Computed properties of Rb3K2LiSb2 (R-3m)

This crystal was derived from Rb3K2AgSb2 (R-3m) by replacing Ag by Li.

Method
We optimised the atoms and lattice with plane-wave r2SCAN in our DFT code, keeping the symmetry. We then ran G0W0@HSE06 (VASP) on the result. For comparison we relaxed it with PBEsol (our DFT code).

Computing times, on virtual CPUs of a shared AMD EPYC server
Method | k-points | One run
r2SCAN (our DFT code) | 7×7×7 | 1.7 min on 1 CPU
PBEsol (our DFT code) | 7×7×7 | 57 s on 1 CPU
r2SCAN+SOC (our DFT code) | 7×7×7 | 1.7 min on 2 CPUs
DD-RSH-CAM+SOC (our DFT code) | 4×4×4 | 3.4 min on 8 CPUs
HSE06 (our DFT code) | 7×7×7 | 52 s on 12 CPUs
G0W0@HSE06 (VASP) | 2×2×2 | not given
evGW0@r2SCAN (VASP) | 2×2×2 | not given
One run is the wall time to compute the 8-atom cell from scratch, at fixed geometry with those k-points, plus any analysis of its bands, orbitals and charges, which differs between methods. One run of DD-RSH-CAM+SOC (our DFT code) leaves out the run for its permittivity.

The G0W0@HSE06 gap is rough, as its basis and k-mesh aren't fully converged. Spin-orbit coupling is left out of the properties listed below, though the crystal holds Sb.

Structure
{"space_group": "R-3m (No. 166, hexagonal axes)", "abc_angstrom": [6.122, 6.122, 29.403], "angles": [90, 90, 120], "sites": [["K", "6c", 0, 0, 0.285], ["Rb", "3a", 0, 0, 0], ["Rb", "6c", 0, 0, 0.1312], ["Li", "3b", 0, 0, 0.5], ["Sb", "6c", 0, 0, 0.4104]]}

Stability
At 0 K, the machine-learned potential PET-OMAD-S finds no imaginary vibration in a supercell of 32 atoms.

Properties
Band gap (eV): r2SCAN gives 1.12, G0W0@HSE06 gives 1.67, PBEsol gives 0.67
Formation energy (eV/atom): r2SCAN gives −0.574, PBEsol gives −0.425
Volume per atom (Å³): r2SCAN gives 39.77, PBEsol gives 38.61
Harmonic-mean electron mass (m_e): r2SCAN gives 0.177, PBEsol gives 0.133

In r2SCAN the gap is indirect; the valence edge is mainly Sb p; the conduction edge is mainly Rb s and Sb s. The self-consistent evGW0@r2SCAN in the program VASP gives a band gap of 1.67 eV.